Relaxed structures: XeF4

Hydrostatic pressure was applied to XeF4. The atoms and the lattice relaxed at each pressure.

XeF4 (I4/m), relaxed in PBEsol+D3(BJ) (Quantum ESPRESSO):
{"group": "I4/m", "cell": {"a": 5.482, "c": 5.287}, "sites": [["F", "8h", 0.1807, 0.6883, 0], ["Xe", "2a", 0, 0, 0]]}

XeF4 (I4/m), at 2 GPa, relaxed in HSE06+D3 (VASP) (doubtful: two programs disagree under rVV10):
{"group": "I4/m", "cell": {"a": 5.41, "c": 5.129}, "sites": [["F", "8h", 0.1759, 0.686, 0], ["Xe", "2a", 0, 0, 0]]}

XeF4 (I4/m), at 2 GPa, relaxed in rVV10 (our DFT code) (doubtful: two programs disagree under rVV10):
{"group": "I4/m", "cell": {"a": 5.363, "c": 5.03}, "sites": [["F", "8h", 0.1733, 0.318, 0.5], ["Xe", "2a", 0, 0, 0]]}

XeF4 (I4/m), at 2 GPa, relaxed in r2SCAN+D3(BJ) (our DFT code) (doubtful: two programs disagree under rVV10):
{"group": "I4/m", "cell": {"a": 5.341, "c": 4.99}, "sites": [["F", "8h", 0.1776, 0.6785, 0], ["Xe", "2a", 0, 0, 0]]}

XeF4 (I4/m), at 2 GPa, relaxed in PBEsol+D3(BJ) (Quantum ESPRESSO):
{"group": "I4/m", "cell": {"a": 5.327, "c": 5.005}, "sites": [["F", "8h", 0.1767, 0.3188, 0.5], ["Xe", "2a", 0, 0, 0]]}

XeF4 (I4/m), at 4 GPa, relaxed in HSE06+D3 (VASP):
{"group": "I4/m", "cell": {"a": 5.314, "c": 4.959}, "sites": [["F", "8h", 0.1768, 0.6795, 0], ["Xe", "2a", 0, 0, 0]]}

XeF4 (I4/m), at 4 GPa, relaxed in rVV10 (our DFT code):
{"group": "I4/m", "cell": {"a": 5.293, "c": 4.9}, "sites": [["F", "8h", 0.1683, 0.3179, 0.5], ["Xe", "2a", 0, 0, 0]]}

XeF4 (I4/m), at 4 GPa, relaxed in PBEsol+D3(BJ) (Quantum ESPRESSO):
{"group": "I4/m", "cell": {"a": 5.245, "c": 4.849}, "sites": [["F", "8h", 0.1706, 0.3185, 0.5], ["Xe", "2a", 0, 0, 0]]}

XeF4 (I4/m), at 8 GPa, relaxed in HSE06+D3 (VASP):
{"group": "I4/m", "cell": {"a": 5.198, "c": 4.749}, "sites": [["F", "8h", 0.1716, 0.322, 0.5], ["Xe", "2a", 0, 0, 0]]}

XeF4 (I4/m), at 8 GPa, relaxed in rVV10 (our DFT code):
{"group": "I4/m", "cell": {"a": 5.2, "c": 4.723}, "sites": [["F", "8h", 0.1616, 0.3177, 0.5], ["Xe", "2a", 0, 0, 0]]}

XeF4 (I4/m), at 8 GPa, relaxed in r2SCAN+D3(BJ) (our DFT code):
{"group": "I4/m", "cell": {"a": 5.169, "c": 4.678}, "sites": [["F", "8h", 0.1665, 0.3213, 0.5], ["Xe", "2a", 0, 0, 0]]}

XeF4 (I4/m), at 8 GPa, relaxed in PBEsol+D3(BJ) (Quantum ESPRESSO):
{"group": "I4/m", "cell": {"a": 5.143, "c": 4.654}, "sites": [["F", "8h", 0.1631, 0.318, 0.5], ["Xe", "2a", 0, 0, 0]]}
